Relaxed structures: CoAl

Films of CoAl with (11-20) faces were cut to different thicknesses. Each has the bulk's composition, and bare surfaces. The in-plane lattice was held at the bulk's, and all atoms relaxed.

CoAl (P3m1), spin-polarized, relaxed in r2SCAN:
{"group": "P3m1", "cell": {"a": 2.685, "c": 12.122}, "sites": [["Al", "1a", 0, 0, 0.3215], ["Al", "1a", 0, 0, 0.8308], ["Al", "1b", "1/3", "2/3", 0.5172], ["Co", "1b", "1/3", "2/3", 0.9997], ["Co", "1c", "2/3", "1/3", 0.158], ["Co", "1c", "2/3", "1/3", 0.6727]]}

CoAl (P3m1), spin-polarized, relaxed in PBEsol:
{"group": "P3m1", "cell": {"a": 2.673, "c": 11.944}, "sites": [["Al", "1a", 0, 0, 0.3176], ["Al", "1a", 0, 0, 0.8338], ["Al", "1b", "1/3", "2/3", 0.5176], ["Co", "1b", "1/3", "2/3", 0.0011], ["Co", "1c", "2/3", "1/3", 0.1554], ["Co", "1c", "2/3", "1/3", 0.6744]]}

The (11-20) surface of CoAl (P3m1), 4.0 Å film, spin-polarized, relaxed in r2SCAN:
18
Lattice="12.1223 0 0 0 4.6508 0 0 0 15.6711" pbc="T T F"
Al 5.9 2.468 6.369
Al 2.023 3.808 6.427
Al 8.236 3.826 6.372
Co 10.189 0.75 6.729
Co 3.997 0.811 6.663
Co 12.088 2.292 6.718
Al 6.002 0.082 7.836
Al 1.978 1.492 7.836
Al 8.16 1.57 7.836
Co 4.009 3.147 7.836
Co 10.147 3.089 7.836
Co 0 4.571 7.836
Co 10.189 0.75 8.942
Co 3.997 0.811 9.008
Co 12.088 2.292 8.953
Al 2.023 3.808 9.244
Al 5.9 2.468 9.302
Al 8.236 3.826 9.299

The (11-20) surface of CoAl (P3m1), 4.0 Å film, spin-polarized, relaxed in PBEsol:
18
Lattice="11.944 0 0 0 4.6289 0 0 0 15.6711" pbc="T T F"
Al 5.749 2.435 6.349
Al 8.189 3.765 6.334
Al 1.993 3.832 6.474
Co 3.932 0.793 6.717
Co 10.059 0.779 6.725
Co 11.892 2.289 6.726
Al 5.89 0.011 7.836
Al 1.95 1.537 7.836
Al 8.054 1.542 7.836
Co 3.916 3.095 7.836
Co 9.998 3.11 7.836
Co 0.031 4.579 7.836
Co 10.059 0.779 8.946
Co 11.892 2.289 8.945
Co 3.932 0.793 8.954
Al 1.993 3.832 9.198
Al 5.749 2.435 9.322
Al 8.189 3.765 9.337

The (11-20) surface of CoAl (P3m1), 5.3 Å film, spin-polarized, relaxed in r2SCAN:
24
Lattice="12.1223 0 0 0 4.6508 0 0 0 17.0067" pbc="T T F"
Al 5.913 2.428 6.326
Al 8.264 3.877 6.33
Al 1.958 3.797 6.447
Co 4.01 0.751 6.728
Co 10.205 0.786 6.787
Co 12.072 2.3 6.865
Al 8.179 1.609 7.743
Al 5.996 0.034 7.796
Al 2.014 1.474 7.779
Co 4.01 3.107 7.755
Co 10.137 3.155 7.836
Co 12.097 4.587 7.839
Co 10.137 0.83 9.171
Co 12.097 2.262 9.167
Al 5.996 2.359 9.211
Al 2.014 3.799 9.228
Co 4.01 0.781 9.252
Al 8.179 3.934 9.264
Co 12.072 4.625 10.142
Co 10.205 3.112 10.22
Co 4.01 3.076 10.278
Al 1.958 1.472 10.56
Al 5.913 0.102 10.68
Al 8.264 1.551 10.677

The (11-20) surface of CoAl (P3m1), 5.3 Å film, spin-polarized, relaxed in PBEsol:
24
Lattice="11.944 0 0 0 4.6289 0 0 0 17.0067" pbc="T T F"
Al 5.711 2.377 6.301
Al 8.197 3.869 6.312
Al 1.973 3.805 6.432
Co 3.924 0.717 6.748
Co 10.081 0.821 6.828
Co 11.917 2.289 6.884
Al 8.059 1.61 7.745
Al 2.013 1.499 7.807
Co 3.928 3.074 7.767
Co 9.997 3.17 7.817
Co 0.02 4.561 7.794
Al 5.844 4.611 7.802
Co 3.928 0.76 9.24
Co 9.997 0.855 9.19
Co 0.02 2.246 9.212
Al 5.844 2.296 9.205
Al 2.013 3.813 9.2
Al 8.059 3.925 9.261
Co 11.917 4.603 10.122
Co 10.081 3.135 10.179
Co 3.924 3.032 10.259
Al 1.973 1.491 10.574
Al 5.711 0.063 10.706
Al 8.197 1.554 10.695

The (11-20) surface of CoAl (P3m1), 6.7 Å film, spin-polarized, relaxed in r2SCAN:
30
Lattice="12.1223 0 0 0 4.6508 0 0 0 18.3422" pbc="T T F"
Al 5.889 2.384 6.343
Al 8.349 3.873 6.32
Al 1.934 3.822 6.415
Co 3.974 0.728 6.731
Co 10.229 0.773 6.809
Co 12.07 2.33 6.841
Al 6 0.005 7.745
Al 8.179 1.606 7.702
Co 3.991 3.096 7.738
Al 1.98 1.51 7.77
Co 10.152 3.135 7.903
Co 12.099 4.611 7.933
Co 4.009 0.768 9.171
Co 10.169 0.85 9.171
Al 5.878 2.341 9.171
Co 12.095 2.303 9.171
Al 2.078 3.816 9.171
Al 8.217 3.938 9.171
Co 10.152 3.135 10.439
Co 12.099 4.611 10.409
Al 6 0.005 10.597
Al 1.98 1.51 10.572
Al 8.179 1.606 10.64
Co 3.991 3.096 10.604
Co 10.229 0.773 11.533
Co 12.07 2.33 11.501
Co 3.974 0.728 11.612
Al 1.934 3.822 11.927
Al 5.889 2.384 11.999
Al 8.349 3.873 12.023

The (11-20) surface of CoAl (P3m1), 6.7 Å film, spin-polarized, relaxed in PBEsol:
30
Lattice="11.944 0 0 0 4.6289 0 0 0 18.3422" pbc="T T F"
Al 5.72 2.355 6.312
Al 8.258 3.855 6.318
Al 1.916 3.836 6.426
Co 3.905 0.717 6.7
Co 10.101 0.784 6.82
Co 11.916 2.304 6.856
Al 8.057 1.59 7.71
Co 3.91 3.108 7.711
Al 5.863 4.62 7.734
Al 2.014 1.522 7.789
Co 10.028 3.112 7.897
Co 0.002 4.599 7.916
Co 3.941 0.724 9.171
Co 10.017 0.837 9.171
Co 0 2.272 9.171
Al 5.701 2.335 9.171
Al 2.051 3.815 9.171
Al 8.098 3.905 9.171
Co 10.028 3.112 10.446
Co 0.002 4.599 10.426
Al 2.014 1.522 10.553
Al 8.057 1.59 10.632
Co 3.91 3.108 10.632
Al 5.863 4.62 10.609
Co 10.101 0.784 11.522
Co 11.916 2.304 11.487
Co 3.905 0.717 11.642
Al 1.916 3.836 11.916
Al 5.72 2.355 12.03
Al 8.258 3.855 12.025

The (11-20) surface of CoAl (P3m1), 8.0 Å film, spin-polarized, relaxed in r2SCAN:
36
Lattice="12.1223 0 0 0 4.6508 0 0 0 19.6778" pbc="T T F"
Al 5.869 2.387 6.321
Al 8.336 3.87 6.331
Al 1.927 3.819 6.464
Co 3.966 0.738 6.706
Co 10.24 0.747 6.844
Co 12.088 2.311 6.924
Al 8.184 1.601 7.686
Co 3.986 3.12 7.723
Al 5.961 4.649 7.74
Al 2.02 1.516 7.81
Co 10.157 3.118 7.933
Co 12.117 4.604 7.952
Al 5.84 2.325 9.133
Co 3.997 0.758 9.168
Co 10.188 0.854 9.217
Al 2.094 3.828 9.162
Al 8.206 3.957 9.161
Co 12.108 2.306 9.267
Co 12.108 4.631 10.411
Al 5.84 0 10.545
Al 2.094 1.503 10.515
Al 8.206 1.631 10.517
Co 3.997 3.083 10.51
Co 10.188 3.18 10.461
Co 10.157 0.793 11.744
Co 12.117 2.279 11.726
Al 5.961 2.324 11.938
Al 2.02 3.841 11.868
Co 3.986 0.794 11.955
Al 8.184 3.926 11.992
Co 10.24 3.073 12.834
Co 12.088 4.637 12.754
Co 3.966 3.063 12.972
Al 1.927 1.494 13.213
Al 8.336 1.545 13.346
Al 5.869 0.061 13.356

The (11-20) surface of CoAl (P3m1), 8.0 Å film, spin-polarized, relaxed in PBEsol:
36
Lattice="11.944 0 0 0 4.6289 0 0 0 19.6778" pbc="T T F"
Al 5.704 2.351 6.28
Al 8.286 3.87 6.307
Al 1.905 3.823 6.439
Co 3.895 0.703 6.703
Co 10.12 0.793 6.861
Co 11.915 2.316 6.922
Al 8.07 1.607 7.683
Co 3.904 3.086 7.722
Al 5.861 4.609 7.706
Al 1.998 1.507 7.793
Co 10.027 3.119 7.932
Co 0.007 4.592 7.954
Co 3.928 0.737 9.142
Al 5.735 2.315 9.121
Co 10.036 0.843 9.219
Al 2.047 3.8 9.163
Al 8.09 3.936 9.151
Co 11.94 2.282 9.259
Co 11.94 4.597 10.418
Al 2.047 1.486 10.515
Al 8.09 1.621 10.527
Co 3.928 3.051 10.536
Co 10.036 3.158 10.458
Al 5.735 0 10.557
Co 10.027 0.805 11.746
Co 0.007 2.278 11.724
Al 1.998 3.822 11.885
Co 3.904 0.772 11.956
Al 5.861 2.294 11.972
Al 8.07 3.921 11.995
Co 11.915 0.001 12.756
Co 10.12 3.107 12.816
Co 3.895 3.018 12.975
Al 1.905 1.508 13.238
Al 5.704 0.037 13.398
Al 8.286 1.555 13.371
